Relaxed structures: In3GaAlAs5

In In3GaAlAs5, every As atom was replaced by N or P. Each began in the structure of In3GaAlAs5, and the atoms and the lattice relaxed within its symmetry.

In3GaAlAs5 (R3m), relaxed in LDA (VASP):
{"group": "R3m", "cell": {"a": 4.155, "c": 50.898}, "sites": [["Al", "3a", 0, 0, 0.8495], ["As", "3a", 0, 0, 0.0031], ["As", "3a", 0, 0, 0.1969], ["As", "3a", 0, 0, 0.3984], ["As", "3a", 0, 0, 0.6003], ["As", "3a", 0, 0, 0.8016], ["Ga", "3a", 0, 0, 0.0508], ["In", "3a", 0, 0, 0.2484], ["In", "3a", 0, 0, 0.4497], ["In", "3a", 0, 0, 0.6513]]}

In3GaAlAs5 (R3m), relaxed in vdW-DF3-opt2 (Quantum ESPRESSO):
{"group": "R3m", "cell": {"a": 4.222, "c": 51.747}, "sites": [["Al", "3a", 0, 0, 0.8494], ["As", "3a", 0, 0, 0.003], ["As", "3a", 0, 0, 0.1967], ["As", "3a", 0, 0, 0.3986], ["As", "3a", 0, 0, 0.6002], ["As", "3a", 0, 0, 0.8018], ["Ga", "3a", 0, 0, 0.0508], ["In", "3a", 0, 0, 0.2482], ["In", "3a", 0, 0, 0.4499], ["In", "3a", 0, 0, 0.6513]]}

In3GaAlN5 (R3m), relaxed in LDA (VASP):
{"group": "R3m", "cell": {"a": 3.338, "c": 41.328}, "sites": [["Al", "3a", 0, 0, 0.8484], ["Ga", "3a", 0, 0, 0.0508], ["In", "3a", 0, 0, 0.247], ["In", "3a", 0, 0, 0.4503], ["In", "3a", 0, 0, 0.6517], ["N", "3a", 0, 0, 0.0048], ["N", "3a", 0, 0, 0.1946], ["N", "3a", 0, 0, 0.3983], ["N", "3a", 0, 0, 0.6004], ["N", "3a", 0, 0, 0.8036]]}

In3GaAlN5 (R3m), relaxed in vdW-DF3-opt2 (Quantum ESPRESSO):
{"group": "R3m", "cell": {"a": 3.381, "c": 41.857}, "sites": [["Al", "3a", 0, 0, 0.1516], ["Ga", "3a", 0, 0, 0.9492], ["In", "3a", 0, 0, 0.3484], ["In", "3a", 0, 0, 0.5496], ["In", "3a", 0, 0, 0.753], ["N", "3a", 0, 0, 0.1963], ["N", "3a", 0, 0, 0.3996], ["N", "3a", 0, 0, 0.6015], ["N", "3a", 0, 0, 0.8055], ["N", "3a", 0, 0, 0.9954]]}

In3GaAlP5 (R3m), relaxed in LDA (VASP):
{"group": "R3m", "cell": {"a": 4.007, "c": 49.155}, "sites": [["Al", "3a", 0, 0, 0.1506], ["Ga", "3a", 0, 0, 0.9493], ["In", "3a", 0, 0, 0.3486], ["In", "3a", 0, 0, 0.5503], ["In", "3a", 0, 0, 0.7517], ["P", "3a", 0, 0, 0.1983], ["P", "3a", 0, 0, 0.3997], ["P", "3a", 0, 0, 0.6017], ["P", "3a", 0, 0, 0.8032], ["P", "3a", 0, 0, 0.9967]]}

In3GaAlP5 (R3m), relaxed in vdW-DF3-opt2 (Quantum ESPRESSO):
{"group": "R3m", "cell": {"a": 4.059, "c": 49.835}, "sites": [["Al", "3a", 0, 0, 0.8493], ["Ga", "3a", 0, 0, 0.0507], ["In", "3a", 0, 0, 0.2482], ["In", "3a", 0, 0, 0.4499], ["In", "3a", 0, 0, 0.6514], ["P", "3a", 0, 0, 0.0033], ["P", "3a", 0, 0, 0.1966], ["P", "3a", 0, 0, 0.3985], ["P", "3a", 0, 0, 0.6003], ["P", "3a", 0, 0, 0.8019]]}

In3GaAlP5 (R3m), held on the lattice of In3GaAlAs5, relaxed in r2SCAN (our DFT code):
{"group": "R3m", "cell": {"a": 4.196, "c": 51.482}, "sites": [["Al", "3a", 0, 0, 0.849], ["Ga", "3a", 0, 0, 0.0503], ["In", "3a", 0, 0, 0.2485], ["In", "3a", 0, 0, 0.4501], ["In", "3a", 0, 0, 0.6515], ["P", "3a", 0, 0, 0.003], ["P", "3a", 0, 0, 0.1969], ["P", "3a", 0, 0, 0.3986], ["P", "3a", 0, 0, 0.6002], ["P", "3a", 0, 0, 0.8018]]}

In3GaAlP5 (R3m), held on the lattice of In3GaAlAs5, relaxed in PBEsol (our DFT code):
{"group": "R3m", "cell": {"a": 4.187, "c": 51.302}, "sites": [["Al", "3a", 0, 0, 0.1509], ["Ga", "3a", 0, 0, 0.9496], ["In", "3a", 0, 0, 0.3485], ["In", "3a", 0, 0, 0.5499], ["In", "3a", 0, 0, 0.7514], ["P", "3a", 0, 0, 0.1983], ["P", "3a", 0, 0, 0.3998], ["P", "3a", 0, 0, 0.6014], ["P", "3a", 0, 0, 0.8031], ["P", "3a", 0, 0, 0.997]]}

In3GaAlP5 (R3m), held on the lattice of In3GaAlAs5, relaxed in LDA (VASP):
{"group": "R3m", "cell": {"a": 4.155, "c": 50.9}, "sites": [["Al", "3a", 0, 0, 0.1509], ["Ga", "3a", 0, 0, 0.9496], ["In", "3a", 0, 0, 0.3485], ["In", "3a", 0, 0, 0.55], ["In", "3a", 0, 0, 0.7514], ["P", "3a", 0, 0, 0.1984], ["P", "3a", 0, 0, 0.3997], ["P", "3a", 0, 0, 0.6015], ["P", "3a", 0, 0, 0.803], ["P", "3a", 0, 0, 0.997]]}

In3GaAlP5 (R3m), held on the lattice of In3GaAlAs5, relaxed in vdW-DF3-opt2 (Quantum ESPRESSO):
{"group": "R3m", "cell": {"a": 4.222, "c": 51.748}, "sites": [["Al", "3a", 0, 0, 0.849], ["Ga", "3a", 0, 0, 0.0504], ["In", "3a", 0, 0, 0.2485], ["In", "3a", 0, 0, 0.4502], ["In", "3a", 0, 0, 0.6515], ["P", "3a", 0, 0, 0.003], ["P", "3a", 0, 0, 0.1968], ["P", "3a", 0, 0, 0.3987], ["P", "3a", 0, 0, 0.6001], ["P", "3a", 0, 0, 0.8018]]}
